InGa7Sb8 (F-43m)

InGa7Sb8 was built from InSb (F-43m) by replacing 87.5% of the In by Ga in an ordered pattern.

How was it computed?
The geometry is from r2SCAN (our DFT code, 500 eV cutoff) under symmetry constraints. Values from the hybrid HSE06 (our DFT code) follow a separate relaxation.

Computing times, on virtual CPUs of a shared AMD EPYC server
Method | k-points | One run
r2SCAN (our DFT code) | 3×3×3 | 68 s on 1 CPU
B3LYP (VASP) | 2×2×2 | not given
HSE06 (our DFT code) | 2×2×2 | 46 s on 2 CPUs
One run is the wall time to compute the 16-atom cell from scratch, at fixed geometry with those k-points, plus any analysis of its bands, orbitals and charges, which differs between methods. Semilocal runs correct the energies, forces and stresses of HSE06 (our DFT code) for a coarse k-mesh, and a single run's time leaves them out.

Spin-orbit coupling is left out of the properties listed below, though the crystal holds Sb. For the thermal conductivity, force constants were fitted to randomly displaced supercells, with k-meshes of their own, for the phonons' Boltzmann equation with three-phonon, four-phonon and isotope scattering. The crystal is perfect, ordered and at its 0 K volume, and conduction and scattering by electrons are left out. With r2SCAN or PBEsol, half of about 90 measured crystals came within a fifth and nine in ten within a factor of 2, not counting the softest and most anharmonic, for which no value is given. Where a gap was too narrow for Born charges, long-range dipole forces are left out, which in tests changed a value by up to about 10%. A random alloy can conduct several times less than an ordered one, and tens of times less if its masses differ widely. A learned potential lacks long-range dipole forces, and is typically 10 to 25% from DFT. The HSE06 k-mesh is coarse, which can put its gap about 0.1 eV off.

Where are the atoms?
data_InGa7Sb8
_symmetry_space_group_name_H-M 'F-43m'
_symmetry_Int_Tables_number 216
_cell_length_a 12.374
_cell_length_b 12.374
_cell_length_c 12.374
_cell_angle_alpha 90
_cell_angle_beta 90
_cell_angle_gamma 90
loop_
_atom_site_label
_atom_site_fract_x
_atom_site_fract_y
_atom_site_fract_z
Ga1 0 0 0.2501
Ga2 0.25 0.25 0.25
In1 0.25 0.25 0.75
Sb1 0.1208 0.1208 0.8792
Sb2 0.125 0.125 0.375

What does the calculation predict?
Property | r2SCAN | HSE06
Band gap (eV) | 0.18 | 0.56
Formation energy (eV/atom) | −0.212 | −0.240
Volume per atom (Å³) | 29.60 | 29.69
Mean lattice thermal conductivity at 300 K (W/(m K)) | 21.1 | n/a

The r2SCAN gap is so narrow that the bands may be crossed or inverted. The machine-learned potential PET-OMat-S disagrees on the mean lattice thermal conductivity at 300 K, giving 14.1 W/(m K).

What has been measured?
The measured band gap is 0.549 eV (Teng et al., n.d.; one of 2 reports; on samples of about this composition whose sites are disordered), while HSE06 gives 0.56 eV.

What is known of its stability?
At 0 K, r2SCAN finds no imaginary vibration at the zone centre. Its r2SCAN energy of mixing from InSb and GaSb in the F-43m structure is +11 meV/atom.